Relaxed structures: NbCo3

In NbCo3 at 7.5 GPa, every Co atom was replaced by Ni, Rh or Ir. Each began in the structure of NbCo3, and the atoms and the lattice relaxed at 7.5 GPa within its symmetry.

NbCo3 (Pm-3m), at 7.5 GPa, relaxed in PBEsol (Quantum ESPRESSO):
{"group": "Pm-3m", "cell": {"a": 3.551}, "sites": [["Co", "3c", 0, 0.5, 0.5], ["Nb", "1a", 0, 0, 0]]}

NbNi3 (Pm-3m), at 7.5 GPa, spin-polarized, relaxed in PBEsol (Quantum ESPRESSO):
{"group": "Pm-3m", "cell": {"a": 3.596}, "sites": [["Nb", "1a", 0, 0, 0], ["Ni", "3c", 0, 0.5, 0.5]]}

NbRh3 (Pm-3m), at 7.5 GPa, relaxed in PBEsol (Quantum ESPRESSO):
{"group": "Pm-3m", "cell": {"a": 3.814}, "sites": [["Nb", "1a", 0, 0, 0], ["Rh", "3c", 0, 0.5, 0.5]]}
